Computed properties of Sc4Ag2ZnGa (R-3m)

The starting structure is a calculated one from the Alexandria database (agm004798529).

We optimised the atoms and lattice with plane-wave r2SCAN in our DFT code, keeping the symmetry. We then ran the hybrid HSE06 (our DFT code) on the result. For comparison we relaxed it with PBEsol (our DFT code) and the machine-learned potential MACE-MPA-0.

Computing times, on virtual CPUs of a shared AMD EPYC server
Method | k-points | One run
r2SCAN (our DFT code) | 9×9×9 | 89 s on 1 CPU
r2SCAN (VASP) | 9×9×9 | not given
PBEsol (our DFT code) | 9×9×9 | 58 s on 1 CPU
r2SCAN+SOC (our DFT code) | 9×9×9 | 2.3 min on 2 CPUs
HISS (our DFT code) | 9×9×9 | 1.7 min on 16 CPUs
HSE06 (our DFT code) | 9×9×9 | 80 s on 16 CPUs
MACE-MPA-0 | n/a | under 1 s on 1 CPU
One run is the wall time to compute the 8-atom cell from scratch, at fixed geometry with those k-points, plus any analysis of its bands, orbitals and charges, which differs between methods.

HSE06 tends to make a metal's bands too wide and its moments too large, so a GGA is often nearer to measurement. The density of states is a broadened average over interpolated bands, and can be 20% or more from the value at the Fermi level itself.

data_Sc4Ag2ZnGa
_symmetry_space_group_name_H-M 'R-3m'
_symmetry_Int_Tables_number 166
_cell_length_a 4.783
_cell_length_b 4.783
_cell_length_c 23.46
_cell_angle_alpha 90
_cell_angle_beta 90
_cell_angle_gamma 120
loop_
_atom_site_label
_atom_site_fract_x
_atom_site_fract_y
_atom_site_fract_z
Sc1 0 0 0.1251
Sc2 0 0 0.3751
Zn1 0 0 0
Ga1 0 0 0.5
Ag1 0 0 0.2524

At 0 K, PBEsol finds no imaginary vibration at the zone centre.

Property | Method and value
Formation energy (eV/atom) | r2SCAN gives −0.425, PBEsol gives −0.412, MACE-MPA-0 gives −0.394
Volume per atom (Å³) | r2SCAN gives 19.37, PBEsol gives 18.85, MACE-MPA-0 gives 19.67
Bulk modulus (GPa) | PBEsol gives 89, MACE-MPA-0 gives 68
Density of states at E_F (states/eV per atom) | r2SCAN gives 0.68, HSE06 gives 0.50, PBEsol gives 0.91
Shear modulus (GPa) | PBEsol gives 35, MACE-MPA-0 gives 33
Debye temperature from elasticity (K) | PBEsol gives 305, MACE-MPA-0 gives 300

It has no band gap in r2SCAN, and the states at the Fermi level are mainly Sc d. It has none in HISS or HSE06 either.